Computed properties of MgLu3Y2 (P4/mmm)

This crystal was built from MgLa3Y2 (P4/mmm) by replacing La by Lu.

PBEsol: plane-wave DFT (our DFT code), gave the structure
HSE06: hybrid DFT (our DFT code), relaxed for itself
SevenNet-l3i5: machine-learned potential, relaxed for itself
r2SCAN: meta-GGA DFT (VASP), relaxed for itself

Computing times, on virtual CPUs of a shared AMD EPYC server
Method | k-points | One run
PBEsol (our DFT code) | 10×10×3 | 39 s on 1 CPU
r2SCAN (VASP) | 10×10×3 | not given
HSE06 (our DFT code) | 8×8×3 | 91 s on 6 CPUs
HSE06 (VASP) | 10×10×2 | not given
SevenNet-l3i5 | n/a | under 1 s on 1 CPU
One run is the wall time to compute the 6-atom cell from scratch, at fixed geometry with those k-points, plus any analysis of its bands, orbitals and charges, which differs between methods. HSE06 (VASP) takes its exact exchange from every second k-point along each axis.

HSE06 tends to make a metal's bands too wide and its moments too large, so a GGA is often nearer to measurement. The density of states is a broadened average over interpolated bands, and can be 20% or more from the value at the Fermi level itself.

data_MgLu3Y2
_symmetry_space_group_name_H-M 'P4/mmm'
_symmetry_Int_Tables_number 123
_cell_length_a 3.449
_cell_length_b 3.449
_cell_length_c 14.047
_cell_angle_alpha 90
_cell_angle_beta 90
_cell_angle_gamma 90
loop_
_atom_site_label
_atom_site_fract_x
_atom_site_fract_y
_atom_site_fract_z
Mg1 0.5 0.5 0.5
Y1 0.5 0.5 0.1739
Lu1 0 0 0
Lu2 0 0 0.3446

At 0 K, PBEsol finds no imaginary vibration at the zone centre.

Property | PBEsol | HSE06 | SevenNet-l3i5 | r2SCAN
Formation energy (eV/atom) | 0.013 | 0.003 | 0.007 | 0.012
Volume per atom (Å³) | 27.85 | 30.41 | 29.44 | 29.58
Bulk modulus (GPa) | 44 | 41 | 47 | n/a
Density of states at E_F (states/eV per atom) | 1.33 | 1.17 | n/a | 1.36
Shear modulus (GPa) | 26 | 24 | 16 | n/a
Debye temperature from elasticity (K) | 207 | 202 | 163 | n/a
Highest phonon at Γ (cm⁻¹) | 207 | 207 | 169 | 215

It has no band gap in PBEsol, and the states at the Fermi level are mainly Lu d and Y d. It has none in HSE06 either. The hybrid HSE06 in the program VASP disagrees on the density of states at E_F, giving 0.81 states/eV per atom.